Relaxed structures: Ni5Cu

Films of Ni5Cu with (11-20) faces were cut to different thicknesses. Each has the bulk's composition, and bare surfaces. The in-plane lattice was held at the bulk's, and all atoms relaxed.

The (11-20) surface of Ni5Cu (P-6m2), 3.7 Å film, spin-polarized, relaxed in PBEsol:
18
Lattice="12.1485 0 0 0 4.2462 0 0 0 15.4515" pbc="T T F"
Cu 6.074 0.706 6.511
Ni 2.005 0.753 6.598
Ni 10.143 0.753 6.598
Ni 0 2.087 6.596
Ni 4.002 2.091 6.596
Ni 8.146 2.091 6.596
Cu 6.074 2.838 7.726
Ni 2.013 2.896 7.726
Ni 10.136 2.896 7.726
Ni 0 4.198 7.726
Ni 4.032 4.212 7.726
Ni 8.116 4.212 7.726
Cu 6.074 0.706 8.941
Ni 2.005 0.753 8.854
Ni 10.143 0.753 8.854
Ni 0 2.087 8.855
Ni 4.002 2.091 8.855
Ni 8.146 2.091 8.855

The (11-20) surface of Ni5Cu (P-6m2), 3.7 Å film, spin-polarized, relaxed in r2SCAN:
18
Lattice="12.2278 0 0 0 4.267 0 0 0 15.4515" pbc="T T F"
Cu 6.114 0.715 6.514
Ni 2.025 0.757 6.6
Ni 10.203 0.757 6.6
Ni 0 2.087 6.6
Ni 4.028 2.104 6.597
Ni 8.2 2.104 6.597
Ni 2.029 2.906 7.726
Cu 6.114 2.858 7.726
Ni 10.199 2.906 7.726
Ni 0 4.203 7.726
Ni 4.053 4.24 7.726
Ni 8.175 4.24 7.726
Cu 6.114 0.715 8.938
Ni 2.025 0.757 8.852
Ni 10.203 0.757 8.852
Ni 0 2.087 8.851
Ni 4.028 2.104 8.854
Ni 8.2 2.104 8.854

The (11-20) surface of Ni5Cu (P-6m2), 4.9 Å film, spin-polarized, relaxed in PBEsol:
24
Lattice="12.1485 0 0 0 4.2462 0 0 0 16.6773" pbc="T T F"
Cu 6.074 0.717 6.531
Ni 1.998 0.743 6.607
Ni 10.15 0.743 6.607
Ni 0 2.097 6.608
Ni 3.985 2.086 6.616
Ni 8.163 2.086 6.616
Cu 6.074 2.834 7.658
Ni 2.008 2.874 7.705
Ni 10.14 2.874 7.705
Ni 0 4.221 7.704
Ni 4.023 4.223 7.698
Ni 8.126 4.223 7.698
Cu 6.074 0.711 9.019
Ni 2.008 0.751 8.972
Ni 10.14 0.751 8.972
Ni 0 2.098 8.973
Ni 4.023 2.1 8.979
Ni 8.126 2.1 8.979
Cu 6.074 2.84 10.146
Ni 1.998 2.866 10.07
Ni 10.15 2.866 10.07
Ni 0 4.22 10.069
Ni 3.985 4.21 10.061
Ni 8.163 4.21 10.061

The (11-20) surface of Ni5Cu (P-6m2), 4.9 Å film, spin-polarized, relaxed in r2SCAN:
24
Lattice="12.2278 0 0 0 4.267 0 0 0 16.6773" pbc="T T F"
Cu 6.114 0.712 6.527
Ni 2.011 0.739 6.615
Ni 10.217 0.739 6.615
Ni 0 2.118 6.61
Ni 4.028 2.102 6.612
Ni 8.2 2.102 6.612
Ni 2.028 2.887 7.691
Cu 6.114 2.851 7.664
Ni 10.199 2.887 7.691
Ni 0 4.244 7.703
Ni 4.042 4.244 7.701
Ni 8.186 4.244 7.701
Cu 6.114 0.718 9.014
Ni 2.028 0.754 8.987
Ni 10.199 0.754 8.987
Ni 0 2.11 8.975
Ni 4.042 2.111 8.977
Ni 8.186 2.111 8.977
Ni 2.011 2.872 10.063
Ni 10.217 2.872 10.063
Ni 4.028 4.235 10.065
Ni 8.2 4.235 10.065
Ni 0 4.251 10.067
Cu 6.114 2.845 10.15

The (11-20) surface of Ni5Cu (P-6m2), 6.1 Å film, spin-polarized, relaxed in PBEsol:
30
Lattice="12.1485 0 0 0 4.2462 0 0 0 17.9031" pbc="T T F"
Cu 6.074 0.716 6.501
Ni 2.003 0.739 6.61
Ni 10.145 0.739 6.61
Ni 0 2.097 6.608
Ni 3.992 2.089 6.616
Ni 8.156 2.089 6.616
Cu 6.074 2.835 7.664
Ni 2.009 2.862 7.694
Ni 10.14 2.862 7.694
Ni 0 4.229 7.698
Ni 4.021 4.229 7.693
Ni 8.127 4.229 7.693
Ni 2.006 0.71 8.952
Cu 6.074 0.696 8.952
Ni 10.142 0.71 8.952
Ni 0 2.133 8.952
Ni 4.009 2.13 8.952
Ni 8.139 2.13 8.952
Cu 6.074 2.835 10.239
Ni 2.009 2.862 10.209
Ni 10.14 2.862 10.209
Ni 0 4.229 10.206
Ni 4.021 4.229 10.21
Ni 8.127 4.229 10.21
Ni 2.003 0.739 11.293
Ni 10.145 0.739 11.293
Ni 0 2.097 11.296
Ni 3.992 2.089 11.287
Ni 8.156 2.089 11.287
Cu 6.074 0.716 11.402

The (11-20) surface of Ni5Cu (P-6m2), 6.1 Å film, spin-polarized, relaxed in r2SCAN:
30
Lattice="12.2278 0 0 0 4.267 0 0 0 17.9031" pbc="T T F"
Cu 6.114 0.718 6.495
Ni 2.022 0.753 6.592
Ni 10.206 0.753 6.592
Ni 0 2.085 6.586
Ni 4.013 2.099 6.603
Ni 8.215 2.099 6.603
Ni 2.014 2.873 7.691
Cu 6.114 2.851 7.66
Ni 10.214 2.873 7.691
Ni 0 4.246 7.683
Ni 4.041 4.257 7.689
Ni 8.186 4.257 7.689
Ni 2.014 0.691 8.952
Cu 6.114 0.702 8.952
Ni 10.214 0.691 8.952
Ni 4.021 2.149 8.952
Ni 8.207 2.149 8.952
Ni 0 2.159 8.952
Ni 2.014 2.873 10.213
Cu 6.114 2.851 10.243
Ni 10.214 2.873 10.213
Ni 0 4.246 10.22
Ni 4.041 4.257 10.214
Ni 8.186 4.257 10.214
Ni 2.022 0.753 11.311
Ni 10.206 0.753 11.311
Ni 0 2.085 11.317
Ni 4.013 2.099 11.3
Ni 8.215 2.099 11.3
Cu 6.114 0.718 11.408

The (11-20) surface of Ni5Cu (P-6m2), 7.4 Å film, spin-polarized, relaxed in PBEsol:
36
Lattice="12.1485 0 0 0 4.2462 0 0 0 19.1289" pbc="T T F"
Cu 6.074 0.718 6.501
Ni 2.001 0.741 6.623
Ni 10.147 0.741 6.623
Ni 0 2.089 6.622
Ni 3.986 2.087 6.617
Ni 8.162 2.087 6.617
Cu 6.074 2.836 7.649
Ni 2.01 2.867 7.718
Ni 10.139 2.867 7.718
Ni 0 4.22 7.72
Ni 4.026 4.224 7.709
Ni 8.122 4.224 7.709
Ni 4.017 2.127 8.95
Ni 8.131 2.127 8.95
Ni 2.012 0.718 8.954
Cu 6.074 0.7 8.952
Ni 10.136 0.718 8.954
Ni 0 2.124 8.955
Ni 0 0.001 10.174
Ni 4.017 0.004 10.179
Ni 8.131 0.004 10.179
Ni 2.012 2.841 10.175
Cu 6.074 2.823 10.177
Ni 10.136 2.841 10.175
Ni 2.01 0.744 11.411
Ni 10.139 0.744 11.411
Ni 0 2.097 11.409
Ni 4.026 2.101 11.42
Ni 8.122 2.101 11.42
Cu 6.074 0.713 11.48
Ni 2.001 2.864 12.506
Ni 10.147 2.864 12.506
Ni 0 4.213 12.507
Ni 3.986 4.21 12.512
Ni 8.162 4.21 12.512
Cu 6.074 2.841 12.628

The (11-20) surface of Ni5Cu (P-6m2), 7.4 Å film, spin-polarized, relaxed in r2SCAN:
36
Lattice="12.2278 0 0 0 4.267 0 0 0 19.1289" pbc="T T F"
Cu 6.114 0.724 6.5
Ni 2.024 0.743 6.61
Ni 10.204 0.743 6.61
Ni 0 2.094 6.609
Ni 4.017 2.1 6.607
Ni 8.21 2.1 6.607
Cu 6.114 2.858 7.649
Ni 2.025 2.879 7.702
Ni 10.203 2.879 7.702
Ni 0 4.241 7.699
Ni 4.047 4.246 7.699
Ni 8.181 4.246 7.699
Ni 2.017 0.713 8.94
Ni 10.211 0.713 8.94
Ni 0 2.142 8.939
Ni 4.026 2.137 8.943
Ni 8.202 2.137 8.943
Cu 6.114 0.711 8.952
Ni 0 0.008 10.19
Ni 4.026 0.003 10.186
Ni 8.202 0.003 10.186
Ni 2.017 2.846 10.189
Cu 6.114 2.844 10.177
Ni 10.211 2.846 10.189
Ni 2.025 0.745 11.427
Ni 10.203 0.745 11.427
Ni 0 2.107 11.429
Ni 4.047 2.113 11.43
Ni 8.181 2.113 11.43
Cu 6.114 0.725 11.48
Ni 2.024 2.876 12.519
Ni 10.204 2.876 12.519
Ni 0 4.227 12.52
Ni 4.017 4.233 12.522
Ni 8.21 4.233 12.522
Cu 6.114 2.857 12.629
